Ba2NbSnO6 (I4/m)

Ba2NbSnO6 was derived from Sr2NbSnO6 (I4/m; itself made from SrSnO3 by substitution) by replacing Sr by Ba.

r2SCAN: meta-GGA DFT (VASP), gave the structure
MACE-MPA-0: machine-learned potential, relaxed for itself

Computing times, on virtual CPUs of a shared Intel Xeon server
Method | k-points | One run
r2SCAN (VASP) | 7×7×7 | 5.7 min on 2 CPUs
MACE-MPA-0 | n/a | under 1 s on 1 CPU
One run is the wall time to compute the 10-atom cell from scratch, at fixed geometry with those k-points, plus any analysis of its bands, orbitals and charges, which differs between methods.

A machine-learned potential finds that this structure, once disturbed, distorts and gains at least 44 meV per atom. The density of states is a broadened average over interpolated bands, and can be 20% or more from the value at the Fermi level itself.

The crystal is tetragonal (I4/m). Its primitive cell in JSON:
{"lattice_angstrom": [[-2.9631, 2.9631, 4.232], [2.9631, -2.9631, 4.232], [2.9631, 2.9631, -4.232]], "species": ["O", "O", "O", "O", "O", "O", "Ba", "Ba", "Nb", "Sn"], "fractional": [[0.2686, 0.7948, 0.0634], [0.7948, 0.7314, 0.5262], [0.2052, 0.2686, 0.4738], [0.7314, 0.2052, 0.9366], [0.2364, 0.2364, 0.0], [0.7636, 0.7636, 0.0], [0.75, 0.25, 0.5], [0.25, 0.75, 0.5], [0.0, 0.0, 0.0], [0.5, 0.5, 0.0]]}

Property | r2SCAN | MACE-MPA-0
Formation energy (eV/atom) | −2.763 | −2.598
Volume per atom (Å³) | 14.86 | 14.86
Bulk modulus (GPa) | n/a | 85
Density of states at E_F (states/eV per atom) | 0.17 | n/a

It has no band gap in r2SCAN, and the states at the Fermi level are mainly Sn s and O p.

At 0 K, MACE-MPA-0 finds no imaginary vibration in a supercell of 80 atoms.